Relaxed structures: BaSrOSe

Hydrostatic pressure was applied to BaSrOSe. The atoms and the lattice relaxed at each pressure.

BaSrOSe (P4/mmm), unstable to distortion according to a learned potential, relaxed in PBEsol (GPAW):
{"group": "P4/mmm", "cell": {"a": 4.133, "c": 6.232}, "sites": [["Ba", "1c", 0.5, 0.5, 0], ["O", "1a", 0, 0, 0], ["Se", "1d", 0.5, 0.5, 0.5], ["Sr", "1b", 0, 0, 0.5]]}

BaSrOSe (P4/mmm), unstable to distortion according to a learned potential, relaxed in MS2 (VASP):
{"group": "P4/mmm", "cell": {"a": 4.163, "c": 6.279}, "sites": [["Ba", "1c", 0.5, 0.5, 0], ["O", "1a", 0, 0, 0], ["Se", "1d", 0.5, 0.5, 0.5], ["Sr", "1b", 0, 0, 0.5]]}

BaSrOSe (P4/mmm), unstable to distortion according to a learned potential, relaxed in vdW-DF-C09 (SIESTA):
{"group": "P4/mmm", "cell": {"a": 4.139, "c": 6.221}, "sites": [["Ba", "1c", 0.5, 0.5, 0], ["O", "1a", 0, 0, 0], ["Se", "1d", 0.5, 0.5, 0.5], ["Sr", "1b", 0, 0, 0.5]]}

BaSrOSe (P4/mmm), at 2 GPa, relaxed in PBE (Quantum ESPRESSO):
{"group": "P4/mmm", "cell": {"a": 4.131, "c": 6.211}, "sites": [["Ba", "1c", 0.5, 0.5, 0], ["O", "1a", 0, 0, 0], ["Se", "1d", 0.5, 0.5, 0.5], ["Sr", "1b", 0, 0, 0.5]]}

BaSrOSe (P4/mmm), at 2 GPa, relaxed in PBEsol (GPAW):
{"group": "P4/mmm", "cell": {"a": 4.09, "c": 6.143}, "sites": [["Ba", "1c", 0.5, 0.5, 0], ["O", "1a", 0, 0, 0], ["Se", "1d", 0.5, 0.5, 0.5], ["Sr", "1b", 0, 0, 0.5]]}

BaSrOSe (P4/mmm), at 2 GPa, relaxed in MS2 (VASP):
{"group": "P4/mmm", "cell": {"a": 4.12, "c": 6.187}, "sites": [["Ba", "1c", 0.5, 0.5, 0], ["O", "1a", 0, 0, 0], ["Se", "1d", 0.5, 0.5, 0.5], ["Sr", "1b", 0, 0, 0.5]]}

BaSrOSe (P4/mmm), at 2 GPa, relaxed in vdW-DF-C09 (SIESTA):
{"group": "P4/mmm", "cell": {"a": 4.096, "c": 6.14}, "sites": [["Ba", "1c", 0.5, 0.5, 0], ["O", "1a", 0, 0, 0], ["Se", "1d", 0.5, 0.5, 0.5], ["Sr", "1b", 0, 0, 0.5]]}

BaSrOSe (P4/mmm), at 4 GPa, relaxed in PBE (Quantum ESPRESSO):
{"group": "P4/mmm", "cell": {"a": 4.089, "c": 6.13}, "sites": [["Ba", "1c", 0.5, 0.5, 0], ["O", "1a", 0, 0, 0], ["Se", "1d", 0.5, 0.5, 0.5], ["Sr", "1b", 0, 0, 0.5]]}

BaSrOSe (P4/mmm), at 4 GPa, relaxed in PBEsol (GPAW):
{"group": "P4/mmm", "cell": {"a": 4.052, "c": 6.069}, "sites": [["Ba", "1c", 0.5, 0.5, 0], ["O", "1a", 0, 0, 0], ["Se", "1d", 0.5, 0.5, 0.5], ["Sr", "1b", 0, 0, 0.5]]}

BaSrOSe (P4/mmm), at 4 GPa, relaxed in MS2 (VASP):
{"group": "P4/mmm", "cell": {"a": 4.08, "c": 6.109}, "sites": [["Ba", "1c", 0.5, 0.5, 0], ["O", "1a", 0, 0, 0], ["Se", "1d", 0.5, 0.5, 0.5], ["Sr", "1b", 0, 0, 0.5]]}

BaSrOSe (P4/mmm), at 4 GPa, relaxed in vdW-DF-C09 (SIESTA):
{"group": "P4/mmm", "cell": {"a": 4.059, "c": 6.071}, "sites": [["Ba", "1c", 0.5, 0.5, 0], ["O", "1a", 0, 0, 0], ["Se", "1d", 0.5, 0.5, 0.5], ["Sr", "1b", 0, 0, 0.5]]}

BaSrOSe (P4/mmm), at 6 GPa, relaxed in PBE (Quantum ESPRESSO):
{"group": "P4/mmm", "cell": {"a": 4.053, "c": 6.061}, "sites": [["Ba", "1c", 0.5, 0.5, 0], ["O", "1a", 0, 0, 0], ["Se", "1d", 0.5, 0.5, 0.5], ["Sr", "1b", 0, 0, 0.5]]}

BaSrOSe (P4/mmm), at 6 GPa, relaxed in PBEsol (GPAW):
{"group": "P4/mmm", "cell": {"a": 4.018, "c": 6.006}, "sites": [["Ba", "1c", 0.5, 0.5, 0], ["O", "1a", 0, 0, 0], ["Se", "1d", 0.5, 0.5, 0.5], ["Sr", "1b", 0, 0, 0.5]]}

BaSrOSe (P4/mmm), at 6 GPa, relaxed in MS2 (VASP):
{"group": "P4/mmm", "cell": {"a": 4.045, "c": 6.043}, "sites": [["Ba", "1c", 0.5, 0.5, 0], ["O", "1a", 0, 0, 0], ["Se", "1d", 0.5, 0.5, 0.5], ["Sr", "1b", 0, 0, 0.5]]}

BaSrOSe (P4/mmm), at 6 GPa, relaxed in vdW-DF-C09 (SIESTA):
{"group": "P4/mmm", "cell": {"a": 4.025, "c": 6.01}, "sites": [["Ba", "1c", 0.5, 0.5, 0], ["O", "1a", 0, 0, 0], ["Se", "1d", 0.5, 0.5, 0.5], ["Sr", "1b", 0, 0, 0.5]]}
